Relaxed structures: Ga3AlP3As

In Ga3AlP3As, every Ga atom was replaced by B or In. Each began in the structure of Ga3AlP3As, and the atoms and the lattice relaxed within its symmetry.

Ga3AlP3As (Pmm2), relaxed in HSE06 (our DFT code):
{"group": "Pmm2", "cell": {"a": 3.903, "b": 3.904, "c": 11.04}, "sites": [["Al", "1d", 0.5, 0.5, 0.7565], ["As", "1c", 0.5, 0, 0.6251], ["Ga", "1a", 0, 0, 0.0025], ["Ga", "1a", 0, 0, 0.4932], ["Ga", "1d", 0.5, 0.5, 0.2478], ["P", "1b", 0, 0.5, 0.3706], ["P", "1b", 0, 0.5, 0.8791], ["P", "1c", 0.5, 0, 0.1252]]}

Ga3AlP3As (Pmm2), relaxed in r2SCAN+D3(BJ)-ATM (our DFT code):
{"group": "Pmm2", "cell": {"a": 3.883, "b": 3.883, "c": 10.98}, "sites": [["Al", "1d", 0.5, 0.5, 0.7564], ["As", "1c", 0.5, 0, 0.6247], ["Ga", "1a", 0, 0, 0.0029], ["Ga", "1a", 0, 0, 0.4929], ["Ga", "1d", 0.5, 0.5, 0.2479], ["P", "1b", 0, 0.5, 0.3705], ["P", "1b", 0, 0.5, 0.8795], ["P", "1c", 0.5, 0, 0.1254]]}

Ga3AlP3As (Pmm2), relaxed in LDA (CP2K):
{"group": "Pmm2", "cell": {"a": 3.862, "b": 3.862, "c": 10.92}, "sites": [["Al", "1d", 0.5, 0.5, 0.2434], ["As", "1b", 0, 0.5, 0.3752], ["Ga", "1a", 0, 0, 0.5073], ["Ga", "1a", 0, 0, 0.997], ["Ga", "1d", 0.5, 0.5, 0.7523], ["P", "1b", 0, 0.5, 0.8746], ["P", "1c", 0.5, 0, 0.1204], ["P", "1c", 0.5, 0, 0.6297]]}

B3AlP3As (Pmm2), relaxed in r2SCAN+D3(BJ)-ATM (our DFT code):
{"group": "Pmm2", "cell": {"a": 3.356, "b": 3.371, "c": 9.895}, "sites": [["Al", "1d", 0.5, 0.5, 0.2429], ["As", "1b", 0, 0.5, 0.4094], ["B", "1a", 0, 0, 0.5296], ["B", "1a", 0, 0, 0.9756], ["B", "1d", 0.5, 0.5, 0.752], ["P", "1b", 0, 0.5, 0.8639], ["P", "1c", 0.5, 0, 0.0865], ["P", "1c", 0.5, 0, 0.6401]]}

B3AlP3As (Pmm2), relaxed in LDA (CP2K):
{"group": "Pmm2", "cell": {"a": 3.32, "b": 3.347, "c": 9.832}, "sites": [["Al", "1d", 0.5, 0.5, 0.242], ["As", "1b", 0, 0.5, 0.4104], ["B", "1a", 0, 0, 0.5305], ["B", "1a", 0, 0, 0.9752], ["B", "1d", 0.5, 0.5, 0.752], ["P", "1b", 0, 0.5, 0.8638], ["P", "1c", 0.5, 0, 0.0857], ["P", "1c", 0.5, 0, 0.6405]]}

In3AlP3As (Pmm2), relaxed in HSE06 (our DFT code):
{"group": "Pmm2", "cell": {"a": 4.122, "b": 4.136, "c": 11.697}, "sites": [["Al", "1d", 0.5, 0.5, 0.7561], ["As", "1c", 0.5, 0, 0.6404], ["In", "1a", 0, 0, 0.5029], ["In", "1a", 0, 0, 0.9928], ["In", "1d", 0.5, 0.5, 0.2477], ["P", "1b", 0, 0.5, 0.3756], ["P", "1b", 0, 0.5, 0.864], ["P", "1c", 0.5, 0, 0.1205]]}

In3AlP3As (Pmm2), relaxed in r2SCAN+D3(BJ)-ATM (our DFT code):
{"group": "Pmm2", "cell": {"a": 4.109, "b": 4.123, "c": 11.663}, "sites": [["Al", "1d", 0.5, 0.5, 0.7559], ["As", "1c", 0.5, 0, 0.6408], ["In", "1a", 0, 0, 0.5032], ["In", "1a", 0, 0, 0.9925], ["In", "1d", 0.5, 0.5, 0.2478], ["P", "1b", 0, 0.5, 0.3758], ["P", "1b", 0, 0.5, 0.8635], ["P", "1c", 0.5, 0, 0.1204]]}

In3AlP3As (Pmm2), relaxed in LDA (CP2K):
{"group": "Pmm2", "cell": {"a": 4.083, "b": 4.096, "c": 11.572}, "sites": [["Al", "1d", 0.5, 0.5, 0.7561], ["As", "1c", 0.5, 0, 0.6406], ["In", "1a", 0, 0, 0.5028], ["In", "1a", 0, 0, 0.9929], ["In", "1d", 0.5, 0.5, 0.2477], ["P", "1b", 0, 0.5, 0.3755], ["P", "1b", 0, 0.5, 0.8639], ["P", "1c", 0.5, 0, 0.1205]]}

In3AlP3As (Pmm2), held on the lattice of Ga3AlP3As, relaxed in HSE06 (our DFT code):
{"group": "Pmm2", "cell": {"a": 3.903, "b": 3.904, "c": 11.04}, "sites": [["Al", "1d", 0.5, 0.5, 0.7566], ["As", "1c", 0.5, 0, 0.642], ["In", "1a", 0, 0, 0.5039], ["In", "1a", 0, 0, 0.9918], ["In", "1d", 0.5, 0.5, 0.2479], ["P", "1b", 0, 0.5, 0.376], ["P", "1b", 0, 0.5, 0.8622], ["P", "1c", 0.5, 0, 0.1198]]}

In3AlP3As (Pmm2), held on the lattice of Ga3AlP3As, relaxed in r2SCAN+D3(BJ)-ATM (our DFT code):
{"group": "Pmm2", "cell": {"a": 3.883, "b": 3.883, "c": 10.98}, "sites": [["Al", "1d", 0.5, 0.5, 0.7564], ["As", "1c", 0.5, 0, 0.6424], ["In", "1a", 0, 0, 0.5041], ["In", "1a", 0, 0, 0.9915], ["In", "1d", 0.5, 0.5, 0.2479], ["P", "1b", 0, 0.5, 0.3762], ["P", "1b", 0, 0.5, 0.8617], ["P", "1c", 0.5, 0, 0.1197]]}

In3AlP3As (Pmm2), held on the lattice of Ga3AlP3As, relaxed in LDA (CP2K):
{"group": "Pmm2", "cell": {"a": 3.862, "b": 3.862, "c": 10.92}, "sites": [["Al", "1d", 0.5, 0.5, 0.2433], ["As", "1b", 0, 0.5, 0.3572], ["In", "1a", 0, 0, 0.0085], ["In", "1a", 0, 0, 0.496], ["In", "1d", 0.5, 0.5, 0.7522], ["P", "1b", 0, 0.5, 0.8803], ["P", "1c", 0.5, 0, 0.1384], ["P", "1c", 0.5, 0, 0.624]]}
